Crystal record: SrMg2Y (Fm-3m)

The starting structure is a calculated one from the Alexandria database (agm002697680).

r2SCAN: meta-GGA DFT (our DFT code), gave the structure
HSE06: hybrid DFT (our DFT code), relaxed for itself

Computing times, on virtual CPUs of a shared AMD EPYC server
Method | k-points | One run
r2SCAN (our DFT code) | 9×9×9 | 26 s on 1 CPU
rMS-RPBEl (VASP) | 9×9×9 | not given
TPSS (VASP) | 9×9×9 | not given
HSE06 (our DFT code) | 7×7×7 | 20 s on 4 CPUs
One run is the wall time to compute the 4-atom cell from scratch, at fixed geometry with those k-points, plus any analysis of its bands, orbitals and charges, which differs between methods.

The plasma energy is the unscreened one, from the bands' slopes on the Fermi surface, which was sampled on a fine grid of its own, and not on the k-mesh. It is not the plasmon's energy, which is shifted by transitions between bands. Among metals that have been measured, Drude fits to optical data mostly come within 10% of such values for simple and noble metals. They are up to about 40% lower for transition metals and their compounds, and lower still for strongly correlated ones. The resistivity is only the part that phonons cause in a perfect, ordered crystal, by the Boltzmann equation with harmonic phonons and no thermal expansion. ABINIT's is scaled to our DFT code's PBEsol plasma energy. In tests, half of 74 compounds measured 1.1 to 2 times r2SCAN's value, or 1.2 to 2.1 times PBEsol's, in part from their defects. A quarter measured more, carbides often several times as much, and a few about a third less than was computed. HSE06 tends to make a metal's bands too wide and its moments too large, so a GGA is often nearer to measurement.

data_SrMg2Y
_symmetry_space_group_name_H-M 'Fm-3m'
_symmetry_Int_Tables_number 225
_cell_length_a 7.982
_cell_length_b 7.982
_cell_length_c 7.982
_cell_angle_alpha 90
_cell_angle_beta 90
_cell_angle_gamma 90
loop_
_atom_site_label
_atom_site_fract_x
_atom_site_fract_y
_atom_site_fract_z
Mg1 0.25 0.25 0.25
Sr1 0 0 0
Y1 0 0 0.5

At 0 K, r2SCAN finds no imaginary vibration in a supercell of 32 atoms.

Method | Formation energy (eV/atom) | Volume per atom (Å³) | Resistivity from phonons at 300 K (mean over directions), in μΩ cm | Drude plasma energy (mean over directions), in eV
r2SCAN | −0.018 | 31.78 | 29.1 | 4.03
HSE06 | −0.025 | 31.91 | n/a | n/a

It has no band gap in r2SCAN, and the states at the Fermi level are mainly Y d and Mg p. It has none in HSE06 either. PBEsol in our DFT code disagrees on the resistivity from phonons at 300 K (mean over directions), giving 43.1 μΩ cm. LDA in the program VASP disagrees on the volume per atom, giving 29.11 Å³.